Relaxed structures: SrCu2SiS4

The Si and Cu atoms of SrCu2SiS4 were arranged in different patterns on the sites that they share. All patterns used one cell of 16 atoms with 6 of these sites, and the atoms and the lattice relaxed.

SrCu2SiS4 (I-42m), relaxed in r2SCAN (VASP):
{"group": "I-42m", "cell": {"a": 6.214, "c": 8.174}, "sites": [["Cu", "4d", 0, 0.5, 0.25], ["S", "8i", 0.1951, 0.1951, 0.6534], ["Si", "2b", 0, 0, 0.5], ["Sr", "2a", 0, 0, 0]]}

SrCu2SiS4 (I-42m), relaxed in PBEsol (VASP):
{"group": "I-42m", "cell": {"a": 6.15, "c": 8.119}, "sites": [["Cu", "4d", 0, 0.5, 0.25], ["S", "8i", 0.1969, 0.1969, 0.6556], ["Si", "2b", 0, 0, 0.5], ["Sr", "2a", 0, 0, 0]]}

SrCu2SiS4 (I-4), relaxed in r2SCAN (VASP):
{"group": "I-4", "cell": {"a": 5.47, "c": 11.351}, "sites": [["Cu", "2b", 0, 0, 0.5], ["Cu", "2d", 0, 0.5, 0.75], ["S", "8g", 0.1917, 0.769, 0.3525], ["Si", "2c", 0, 0.5, 0.25], ["Sr", "2a", 0, 0, 0]]}

SrCu2SiS4 (I-4), relaxed in PBEsol (VASP):
{"group": "I-4", "cell": {"a": 5.398, "c": 11.337}, "sites": [["Cu", "2b", 0, 0, 0.5], ["Cu", "2d", 0, 0.5, 0.75], ["S", "8g", 0.1944, 0.7738, 0.3529], ["Si", "2c", 0, 0.5, 0.25], ["Sr", "2a", 0, 0, 0]]}

SrCu2SiS4 (P-42c), relaxed in PBEsol (VASP):
{"group": "P-42c", "cell": {"a": 5.383, "c": 11.385}, "sites": [["Cu", "2b", 0, 0.5, 0.75], ["Cu", "2f", 0.5, 0.5, 0], ["S", "8n", 0.1975, 0.275, 0.602], ["Si", "2e", 0, 0, 0], ["Sr", "2d", 0, 0.5, 0.25]]}

SrCu2SiS4 (P-421m), unstable to distortion according to a learned potential, relaxed in PBEsol (VASP):
{"group": "P-42_1m", "cell": {"a": 5.913, "c": 9.321}, "sites": [["Cu", "2a", 0, 0, 0], ["Cu", "2c", 0, 0.5, 0.7383], ["S", "4e", 0.1872, 0.6872, 0.9118], ["S", "4e", 0.2265, 0.2735, 0.6031], ["Si", "2b", 0, 0, 0.5], ["Sr", "2c", 0, 0.5, 0.189]]}
